Relaxed structures: YbH2O2Cl

Films of YbH2O2Cl with (010) faces were cut to different thicknesses. Each has the bulk's composition, and bare surfaces. The in-plane lattice was held at the bulk's, and all atoms relaxed.

The (010) surface of YbH2O2Cl (P21/m), 3.5 Å film, relaxed in r2SCAN:
12
Lattice="6.6168 -0.0518 0 -1.5917 5.9672 0 0 0 14.7538" pbc="T T F"
H 4.056 0.71 5.395
H 0.989 3.517 5.89
Cl -1.277 5.264 5.955
O 3.622 0.331 6.163
O 1.738 3.19 6.4
Yb 1.993 1.186 7.361
Yb 3.032 4.729 7.393
O 3.287 2.726 8.354
O 1.403 5.584 8.591
Cl 6.302 0.651 8.799
H 4.036 2.398 8.864
H 0.969 5.205 9.359

The (010) surface of YbH2O2Cl (P21/m), 3.5 Å film, relaxed in PBEsol:
12
Lattice="6.4902 -0.001 0 -1.5153 5.9786 0 0 0 14.7538" pbc="T T F"
H 3.964 0.69 5.356
Cl -1.166 5.153 6.027
O 3.535 0.328 6.148
H 0.805 3.633 6.108
O 1.629 3.251 6.476
Yb 1.964 1.237 7.363
Yb 3.011 4.741 7.391
O 3.346 2.726 8.278
H 4.17 2.345 8.646
O 1.44 5.65 8.606
Cl 6.14 0.825 8.727
H 1.011 5.288 9.397

The (010) surface of YbH2O2Cl (P21/m), 5.3 Å film, relaxed in r2SCAN:
18
Lattice="6.6168 -0.0518 0 -1.5917 5.9672 0 0 0 16.5077" pbc="T T F"
Cl -1.19 5.827 5.18
H 1.799 3.8 5.414
O 2.127 3.265 6.14
H 4.766 -0.014 6.173
Yb 2.101 1.148 6.552
O 2.352 5.933 6.687
H 4.118 1.994 8.254
Cl 0.099 2.204 8.254
O 3.175 2.21 8.254
Yb 2.068 4.283 8.254
H -0.66 5.146 8.254
O 0.198 5.58 8.254
O 2.352 5.933 9.821
Yb 2.101 1.148 9.956
H 4.766 -0.014 10.334
O 2.127 3.265 10.367
H 1.799 3.8 11.094
Cl -1.19 5.827 11.327

The (010) surface of YbH2O2Cl (P21/m), 5.3 Å film, relaxed in PBEsol:
18
Lattice="6.4902 -0.001 0 -1.5153 5.9786 0 0 0 16.5077" pbc="T T F"
Cl -1.218 5.925 5.23
H 1.772 3.841 5.43
O 2.097 3.278 6.151
H 3.239 5.969 6.192
Yb 2.086 1.161 6.56
O 2.382 5.936 6.683
H 4.118 2.004 8.254
Cl 0.112 2.229 8.254
O 3.161 2.22 8.254
Yb 2.058 4.286 8.254
H -0.666 5.219 8.254
O 0.224 5.61 8.254
O 2.382 5.936 9.824
Yb 2.086 1.161 9.947
H 3.239 5.969 10.315
O 2.097 3.278 10.356
H 1.772 3.841 11.078
Cl -1.218 5.925 11.278

The (010) surface of YbH2O2Cl (P21/m), 7.0 Å film, relaxed in r2SCAN:
24
Lattice="6.6168 -0.0518 0 -1.5917 5.9672 0 0 0 18.2615" pbc="T T F"
Cl -0.952 5.727 5.251
H 1.41 3.808 5.65
H 4.915 0.345 5.964
O 1.946 3.353 6.308
O 4.137 0.241 6.528
Yb 2.166 1.199 6.688
Yb 2.598 4.571 8.078
H 4.257 2.16 8.203
O 3.307 2.33 8.277
Cl 0.113 1.67 8.439
O 0.653 5.643 8.363
H -0.183 5.176 8.516
H 5.208 0.739 9.745
Cl 4.912 4.245 9.822
O 4.372 0.272 9.899
O 1.718 3.586 9.984
H 0.769 3.756 10.059
Yb 2.427 1.344 10.183
Yb 2.859 4.716 11.574
O 0.888 5.674 11.734
O 3.079 2.562 11.953
H 0.11 5.57 12.298
H 3.615 2.108 12.611
Cl 5.977 0.188 13.011

The (010) surface of YbH2O2Cl (P21/m), 7.0 Å film, relaxed in PBEsol:
24
Lattice="6.4902 -0.001 0 -1.5153 5.9786 0 0 0 18.2615" pbc="T T F"
Cl -0.952 5.811 5.281
H 1.275 3.821 5.714
H 4.899 0.31 6
O 1.851 3.369 6.357
O 4.083 0.232 6.546
Yb 2.141 1.223 6.708
Yb 2.572 4.58 8.088
H 4.263 2.181 8.218
O 3.298 2.362 8.28
O 0.665 5.701 8.372
Cl 0.087 1.687 8.474
H -0.19 5.248 8.572
H 5.165 0.729 9.69
Cl 4.888 4.29 9.788
O 4.31 0.277 9.889
O 1.676 3.616 9.982
H 0.712 3.796 10.044
Yb 2.403 1.398 10.173
Yb 2.834 4.754 11.554
O 0.892 5.745 11.715
O 3.124 2.609 11.905
H 0.076 5.668 12.261
H 3.7 2.156 12.547
Cl 5.927 0.167 12.981
